Relaxed structures: W3S4Se2

Sheets with different numbers of layers were taken from layered W3S4Se2, stacked as in the bulk. Each sheet stands free in vacuum, and its atoms and in-plane lattice relaxed.

A sheet of W3S4Se2 (Cm), 3 layers, relaxed in PBE+D3(BJ):
27
Lattice="8.4572 -0.0001 0 -0.6052 3.1418 0 0 0 28.63" pbc="T T F"
S 3.626 0.698 6.526
S 0.599 1.745 6.489
S 6.036 2.792 6.534
W 0.017 0.003 8.063
W 5.434 1.047 8.085
W 2.395 2.091 8.064
S 0.601 1.745 9.622
Se 3.598 0.693 9.796
Se 6.063 2.797 9.8
S 0.021 0.004 12.659
S 5.448 1.049 12.708
S 2.428 2.097 12.703
W 1.809 0.348 14.239
W 7.284 1.403 14.228
W 4.24 2.446 14.254
S 0.012 0.002 15.791
Se 5.478 1.055 15.967
Se 2.407 2.093 15.969
S 7.29 1.404 18.825
S 1.846 0.356 18.874
S 4.255 2.449 18.88
W 3.656 0.704 20.43
W 0.62 1.749 20.409
W 6.094 2.803 20.395
S 7.278 1.402 21.957
Se 1.82 0.351 22.146
Se 4.293 2.456 22.144

A sheet of W3S4Se2 (Cm), 4 layers, relaxed in PBE+D3(BJ):
36
Lattice="8.4561 -0.0001 0 -0.6051 3.1413 0 0 0 34.7895" pbc="T T F"
S 0.597 1.744 6.427
S 3.624 0.698 6.465
S 6.033 2.791 6.472
W 0.015 0.003 8.001
W 5.431 1.046 8.025
W 2.393 2.09 8.003
S 0.599 1.744 9.561
Se 3.595 0.693 9.735
Se 6.061 2.797 9.74
S 0.019 0.004 12.629
S 5.445 1.049 12.679
S 2.427 2.096 12.674
W 1.807 0.348 14.212
W 7.282 1.403 14.2
W 4.238 2.445 14.228
S 0.01 0.002 15.764
Se 5.476 1.055 15.94
Se 2.405 2.092 15.943
S 7.284 1.403 18.844
S 1.841 0.355 18.889
S 4.255 2.449 18.894
W 3.653 0.704 20.442
W 0.617 1.748 20.426
W 6.091 2.802 20.416
S 7.276 1.402 21.979
Se 1.82 0.351 22.157
Se 4.286 2.454 22.155
S 6.098 2.804 25.045
S 3.669 0.707 25.1
S 0.656 1.755 25.094
W 0.035 0.007 26.63
W 5.508 1.061 26.616
W 2.465 2.104 26.651
S 6.087 2.801 28.177
Se 3.707 0.714 28.365
Se 0.629 1.75 28.367
